Relaxed structures: Sr3Fe2O5Br2

In Sr3Fe2O5Br2, every Fe atom was replaced by Co or Ru. Each began in the structure of Sr3Fe2O5Br2, and the atoms and the lattice relaxed within its symmetry.

Sr3Fe2O5Br2 (I4/mmm), spin-polarized, relaxed in PBEsol (Quantum ESPRESSO):
{"group": "I4/mmm", "cell": {"a": 3.881, "c": 25.884}, "sites": [["Br", "4e", 0, 0, 0.3036], ["Fe", "4e", 0, 0, 0.427], ["O", "2b", 0, 0, 0.5], ["O", "8g", 0, 0.5, 0.08], ["Sr", "2a", 0, 0, 0], ["Sr", "4e", 0, 0, 0.1413]]}

Sr3Fe2O5Br2 (I4/mmm), spin-polarized, relaxed in LDA (SIESTA):
{"group": "I4/mmm", "cell": {"a": 3.85, "c": 24.774}, "sites": [["Br", "4e", 0, 0, 0.299], ["Fe", "4e", 0, 0, 0.4259], ["O", "2b", 0, 0, 0.5], ["O", "8g", 0, 0.5, 0.0813], ["Sr", "2a", 0, 0, 0], ["Sr", "4e", 0, 0, 0.145]]}

Sr3Co2O5Br2 (I4/mmm), spin-polarized, unstable to distortion according to a learned potential, relaxed in LDA (SIESTA):
{"group": "I4/mmm", "cell": {"a": 3.782, "c": 25.45}, "sites": [["Br", "4e", 0, 0, 0.2995], ["Co", "4e", 0, 0, 0.4289], ["O", "2b", 0, 0, 0.5], ["O", "8g", 0, 0.5, 0.0805], ["Sr", "2a", 0, 0, 0], ["Sr", "4e", 0, 0, 0.1436]]}

Sr3Ru2O5Br2 (I4/mmm), unstable to distortion according to a learned potential, relaxed in LDA (SIESTA):
{"group": "I4/mmm", "cell": {"a": 3.949, "c": 24.711}, "sites": [["Br", "4e", 0, 0, 0.2966], ["O", "2b", 0, 0, 0.5], ["O", "8g", 0, 0.5, 0.0873], ["Ru", "4e", 0, 0, 0.4209], ["Sr", "2a", 0, 0, 0], ["Sr", "4e", 0, 0, 0.1497]]}
